Computed properties of Hf5SiN8 (R-3m)

This crystal was derived from Ge5SiN8 (R-3m; itself made from Ge3N4 by substitution) by replacing Ge by Hf.

Method
VASP relaxed the cell in PBEsol, with PBE PAW potentials (N, Si, Hf_pv), a 520 eV cutoff, Gaussian smearing of 0.02 eV. That geometry also served for the hybrid HSE06@PBE (GPAW). A copy was also relaxed with the machine-learned potential SevenNet-l3i5.

Computing times, on virtual CPUs of a shared server
Method | k-points | One run
PBEsol (VASP) | 6×6×6 | not given
HSE06@PBE (GPAW) | 3×3×3 | 4.1 min on 4 CPUs
SevenNet-l3i5 | n/a | 1.1 s on 1 CPU
One run is the wall time to compute the 14-atom cell from scratch, at fixed geometry with those k-points, plus any analysis of its bands, orbitals and charges, which differs between methods.

A machine-learned potential finds that this structure, once disturbed, distorts and gains at least 37 meV per atom. The HSE06@PBE k-mesh misses a band edge, which was reached by a step of 0.16 eV along the PBEsol bands.

Structure
data_Hf5SiN8
_symmetry_space_group_name_H-M 'R-3m'
_symmetry_Int_Tables_number 166
_cell_length_a 6.311
_cell_length_b 6.311
_cell_length_c 14.86
_cell_angle_alpha 90
_cell_angle_beta 90
_cell_angle_gamma 120
loop_
_atom_site_label
_atom_site_fract_x
_atom_site_fract_y
_atom_site_fract_z
N1 0.1846 0.3691 0.0877
N2 0 0 0.2573
Si1 0 0 0.5
Hf1 0 0.5 0
Hf2 0 0 0.124

Si has 6 N at 2.01 Å.

Properties
Band gap (eV): PBEsol gives 0.96, HSE06@PBE gives 2.24
Formation energy (eV/atom): PBEsol gives −1.537, SevenNet-l3i5 gives −1.463
Volume per atom (Å³): PBEsol gives 12.20, SevenNet-l3i5 gives 12.45
Bulk modulus (GPa): SevenNet-l3i5 gives 204
Harmonic-mean electron mass (m_e): PBEsol gives 0.328

In PBEsol the gap is indirect; the valence edge is mainly N p; the conduction edge is mainly Hf d.

Stability
At 0 K, SevenNet-l3i5 finds no imaginary vibration at the zone centre.